Relaxed structures: InAlN2

The outermost plane of In on both faces of a (010) film of InAlN2 was replaced by Sc, Ga or Y. The film has 16 atoms in its cell. They relaxed, at the in-plane lattice that an earlier step gave it.

A (010) film of InAlN2, about 12 Å thick (on the ordered crystal's own axes), relaxed in PBEsol (VASP):
16
Lattice="5.3771 0 0 0 3.2969 0 0 0 22.4903" pbc="T T F"
N 0.49 0 6.575
In 2.527 0 6.741
Al 0.018 1.648 7.348
N 3.512 1.648 7.598
N 0.825 1.648 9.127
Al 2.701 1.648 9.345
In 0.034 0 10.198
N 3.229 0 10.169
N 0.54 0 12.321
In 2.723 0 12.292
Al 0.013 1.648 13.145
N 3.513 1.648 13.363
N 0.824 1.648 14.892
Al 2.706 1.648 15.142
In 5.215 0 15.749
N 3.178 0 15.916

A (010) film of InAlN2, about 12 Å thick (on the ordered crystal's own axes), with Sc for the outermost In, relaxed in PBEsol (VASP):
16
Lattice="5.3771 0 0 0 3.2969 0 0 0 22.3608" pbc="T T F"
N 0.662 0 6.597
Sc 2.658 0 6.55
Al 0.047 1.648 7.345
N 3.444 1.648 7.461
N 0.756 1.648 9.12
Al 2.643 1.648 9.229
N 3.164 0 10.066
In 5.339 0 10.178
In 2.651 0 12.183
N 0.476 0 12.294
Al 5.332 1.648 13.132
N 3.444 1.648 13.241
N 0.756 1.648 14.9
Al 2.735 1.648 15.016
N 3.35 0 15.764
Sc 5.346 0 15.81

A (010) film of InAlN2, about 12 Å thick (on the ordered crystal's own axes), with Ga for the outermost In, relaxed in PBEsol (VASP):
16
Lattice="5.3771 0 0 0 3.2969 0 0 0 22.3608" pbc="T T F"
N 0.705 0 6.674
Ga 2.529 0 6.878
Al 0.057 1.648 7.318
N 3.445 1.648 7.421
N 0.767 1.648 9.132
Al 2.654 1.648 9.247
N 3.19 0 10.05
In 5.365 0 10.18
In 2.677 0 12.181
N 0.501 0 12.311
Al 5.342 1.648 13.114
N 3.456 1.648 13.229
N 0.757 1.648 14.939
Al 2.745 1.648 15.043
Ga 5.217 0 15.483
N 3.394 0 15.687

A (010) film of InAlN2, about 12 Å thick (on the ordered crystal's own axes), with Y for the outermost In, relaxed in PBEsol (VASP):
16
Lattice="5.3771 0 0 0 3.2969 0 0 0 22.3608" pbc="T T F"
Y 2.759 0 6.335
N 0.554 0 6.499
Al 0.046 1.648 7.325
N 3.453 1.648 7.509
N 0.761 1.648 9.091
Al 2.642 1.648 9.245
N 3.16 0 10.091
In 5.338 0 10.158
In 2.649 0 12.203
N 0.472 0 12.269
Al 5.331 1.648 13.116
N 3.45 1.648 13.269
N 0.764 1.648 14.851
Al 2.734 1.648 15.036
N 3.242 0 15.862
Y 0.07 0 16.026
